Crystal record: Hf2Ru2VN5 (I4/mmm)

Hf2Ru2VN5 was derived from Hf2Ti2VN5 (I4/mmm; itself made from TiN by substitution) by replacing Ti by Ru.

How was it computed?
Structure relaxed by PBEsol in the program VASP. Also run on that structure: LAK (VASP). Relaxed separately: the machine-learned potential PET-OMat-S.

Computing times, on virtual CPUs of a shared server
Method | k-points | One run
PBEsol (VASP) | 10×10×10 | 4.3 min on 8 CPUs
LAK (VASP) | 10×10×10 | 31 min on 8 CPUs
PET-OMat-S | n/a | under 1 s on 1 CPU
One run is the wall time to compute the 10-atom cell from scratch, at fixed geometry with those k-points, plus any analysis of its bands, orbitals and charges, which differs between methods.

A machine-learned potential finds that this structure, once disturbed, distorts and gains at least 72 meV per atom. The density of states is a broadened average over interpolated bands, and can be 20% or more from the value at the Fermi level itself. The spins were started parallel, and another order may lie lower.

Where are the atoms?
The crystal is tetragonal (I4/mmm). Its primitive cell in fractional coordinates:
a, b, c = 3.072, 3.072, 10.997 Å; α, β, γ = 98.03°, 81.97°, 90°
N 0.7017 0.2983 0.5967
N 0.0909 0.9091 0.8183
N 0.5 0.5 0
N 0.9091 0.0909 0.1817
N 0.2983 0.7017 0.4033
Ru 0.5985 0.4015 0.8029
Ru 0.4015 0.5985 0.1971
V 0 0 0
Hf 0.8102 0.1898 0.3797
Hf 0.1898 0.8102 0.6203

What is known of its stability?
At 0 K, PET-OMat-S finds it unstable, with imaginary vibration at the zone centre (down to 183i cm⁻¹).

What does the calculation predict?
Property | Method and value
Formation energy (eV/atom) | PBEsol gives −0.837, PET-OMat-S gives −0.733
Spin moment per atom (μB) | PBEsol gives 0.09, LAK gives 0.12
Volume per atom (Å³) | PBEsol gives 10.17, PET-OMat-S gives 10.54
Density of states at E_F (states/eV per atom) | PBEsol gives 0.60, LAK gives 0.35

It has no band gap in PBEsol, and the states at the Fermi level are mainly Ru d and V d. In Quantum ESPRESSO, PBEsol converged to another spin state.